Magnetic moments of V2WFe3Co6 (R3m)

The starting structure is that of V2MoCo9 (R3m), with the Co on one of its sites replaced by Fe, and Mo replaced by W.

Method
VASP relaxed the atoms and the lattice in PBE, with PBE PAW potentials (V_pv, Fe_pv, Co, W_sv), a 520 eV cutoff, Gaussian smearing of 0.1 eV and 6×6×6 k-points along the computed cell's own vectors. The spins are collinear and spin–orbit coupling is left out, so no moment has an orbital part. An atom's moment is the part within a sphere round it, so the atoms' moments needn't add up to the cell's. In a test, such moments on V to Ni lay typically 0.2 to 0.4 μB from measured ordered moments. In a test, a search of spin orders like the one below ended with antiparallel spins for three in four known antiferromagnets, and with parallel ones for seven in eight ferromagnets.

Computing times, on virtual CPUs of a shared Intel Xeon server
Method | k-points | Work | Runs | Total CPU time
PBE (VASP) | 6×6×6 | 1 cell of 12 atoms, relaxed | 12 | 44 h
A total includes any relaxation, mostly from another method's geometry, and further runs for band edges, spin states, other properties or references, whose cells and meshes can differ.

The PBE formation energy is against the pure elements, each relaxed by the same method, and has no fitted corrections. In a test on known compounds, such values lay typically 0.05 eV per atom from measured enthalpies, and over 0.18 in one case of ten. It doesn't show whether the crystal is stable against other compounds.

Structure
The crystal is trigonal (R3m). Its 12-atom cell in POSCAR format:
V2WFe3Co6
1.0
2.5231 4.3702 0
-2.5231 4.3702 0
0 -2.9134 6.2139
V Fe Co W
2 3 6 1
Direct
0.7816 0.7816 0.3447
0.9933 0.9933 0.9798
0.2782 0.2782 0.3289
0.2782 0.7724 0.3289
0.7724 0.2782 0.3289
0.7186 0.7186 0.6656
0.7186 0.2284 0.6656
0.2284 0.7186 0.6656
0.5039 0.9968 0.0046
0.9968 0.5039 0.0046
0.5039 0.5039 0.0046
0.226 0.226 0.678

Spin moments in μB, in the same order of atoms:
PBE: −0.91 −0.69 1.84 1.84 1.84 0.60 0.60 0.60 0.74 0.74 0.74 −0.30

Results
Net spin moment of the 12-atom cell: PBE gives 7.38 μB
Formation energy: PBE gives −0.088 eV/atom
Volume: PBE gives 11.42 Å³ per atom

In PBE the state given has antiparallel spins that don't cancel, and no gap or one of under 0.1 eV. Its spins started with sizes of 2.5 μB on V, 3 μB on Fe and 2.5 μB on Co. The crystal was first relaxed from a start with parallel spins, and two other patterns of signs were then tried at that geometry. The first state is the one given. The nearest other had antiparallel spins that cancel, and lay 3 meV per atom of Co, Fe or V above it. So small a difference leaves the true order open. The relaxation kept the symmetry of the atoms and their starting spins. Any distortions of under 0.02 Å were then averaged out.